Relaxed structures: AgCl

In AgCl, one Ag atom in 16 was replaced by Na, Mg or Mn. All runs used one cell of 32 atoms, in which the atoms and the lattice relaxed.

Na substituting for Ag in AgCl (Fm-3m), 1 in 16, relaxed in PBE (VASP):
{"group": "Im-3m", "cell": {"a": 11.223}, "sites": [["Ag", "6b", 0, 0, 0.5], ["Ag", "24h", 0, 0.2502, 0.2502], ["Cl", "8c", 0.25, 0.25, 0.25], ["Cl", "12d", 0, 0.25, 0.5], ["Cl", "12e", 0, 0, 0.2522], ["Na", "2a", 0, 0, 0]]}

Mg substituting for Ag in AgCl (Fm-3m), 1 in 16, relaxed in PBE (VASP):
{"group": "Im-3", "cell": {"a": 11.278}, "sites": [["Ag", "6b", 0, 0, 0.5], ["Ag", "24g", 0, 0.2482, 0.2534], ["Cl", "8c", 0.25, 0.25, 0.25], ["Cl", "12d", 0, 0, 0.2258], ["Cl", "12e", 0, 0.2769, 0.5], ["Mg", "2a", 0, 0, 0]]}

Mn substituting for Ag in AgCl (Fm-3m), 1 in 16, spin-polarized, relaxed in PBE (VASP):
{"group": "Im-3", "cell": {"a": 11.276}, "sites": [["Ag", "6b", 0, 0, 0.5], ["Ag", "24g", 0, 0.2485, 0.2535], ["Cl", "8c", 0.25, 0.25, 0.25], ["Cl", "12d", 0, 0, 0.2272], ["Cl", "12e", 0, 0.2762, 0.5], ["Mn", "2a", 0, 0, 0]]}
